Pd3AuZn4 (P4/mmm)

The starting structure is a calculated one from the Alexandria database (agm005948370).

Structure relaxed by r2SCAN in our DFT code. Also run on that structure: the hybrid HSE06 (our DFT code). Relaxed separately: PBEsol (our DFT code) and the machine-learned potential PET-OMat-S.

Computing times, on virtual CPUs of a shared AMD EPYC server
Method | k-points | One run
r2SCAN (our DFT code) | 13×13×3 | 46 s on 1 CPU
r2SCAN (VASP) | 13×13×3 | not given
PBEsol (our DFT code) | 13×13×3 | 31 s on 1 CPU
r2SCAN+SOC (our DFT code) | 13×13×3 | 64 s on 2 CPUs
HSE06 (our DFT code) | 12×12×3 | 46 s on 8 CPUs
PET-OMat-S | n/a | under 1 s on 1 CPU
One run is the wall time to compute the 8-atom cell from scratch, at fixed geometry with those k-points, plus any analysis of its bands, orbitals and charges, which differs between methods.

HSE06 tends to make a metal's bands too wide and its moments too large, so a GGA is often nearer to measurement. The density of states is a broadened average over interpolated bands, and can be 20% or more from the value at the Fermi level itself.

The crystal is tetragonal (P4/mmm). Its primitive cell in fractional coordinates:
a, b, c = 2.926, 2.926, 13.415 Å; α, β, γ = 90°, 90°, 90°
Zn 0.5 0.5 0.1218
Zn 0.5 0.5 0.8782
Zn 0.5 0.5 0.3643
Zn 0.5 0.5 0.6357
Pd 0 0 0
Pd 0 0 0.2428
Pd 0 0 0.7572
Au 0 0 0.5

Property | r2SCAN | HSE06 | PBEsol | PET-OMat-S
Formation energy (eV/atom) | −0.497 | n/a | −0.483 | −0.483
Volume per atom (Å³) | 14.36 | n/a | 14.12 | 14.92
Bulk modulus (GPa) | n/a | n/a | 160 | 129
Density of states at E_F (states/eV per atom) | 0.27 | 0.20 | 0.28 | n/a
Highest phonon at Γ (cm⁻¹) | n/a | n/a | 211 | 196

It has no band gap in r2SCAN. It has none in HSE06 either.

At 0 K, PBEsol finds no imaginary vibration at the zone centre.